Relaxed structures: TaCoNiGa

The Co and Ni atoms of TaCoNiGa were arranged in different patterns on the sites that they share. All patterns used one cell of 16 atoms with 8 of these sites, and the atoms and the lattice relaxed.

TaCoNiGa (F-43m), relaxed in PBEsol:
{"group": "F-43m", "cell": {"a": 5.886}, "sites": [["Co", "4d", 0.25, 0.25, 0.75], ["Ga", "4b", 0, 0, 0.5], ["Ni", "4c", 0.25, 0.25, 0.25], ["Ta", "4a", 0, 0, 0]]}

TaCoNiGa (P42/mmc), spin-polarized, relaxed in PBEsol:
{"group": "P4_2/mmc", "cell": {"a": 4.198, "c": 5.797}, "sites": [["Co", "2f", 0.5, 0.5, 0.25], ["Ga", "2d", 0, 0.5, 0.5], ["Ni", "2e", 0, 0, 0.25], ["Ta", "2c", 0, 0.5, 0]]}

TaCoNiGa (P4/nmm), spin-polarized, relaxed in PBEsol:
{"group": "P4/nmm", "origin": 2, "cell": {"a": 4.043, "c": 6.254}, "sites": [["Co", "2a", 0.25, 0.75, 0], ["Ga", "2c", 0.25, 0.25, 0.7487], ["Ni", "2b", 0.25, 0.75, 0.5], ["Ta", "2c", 0.25, 0.25, 0.2449]]}
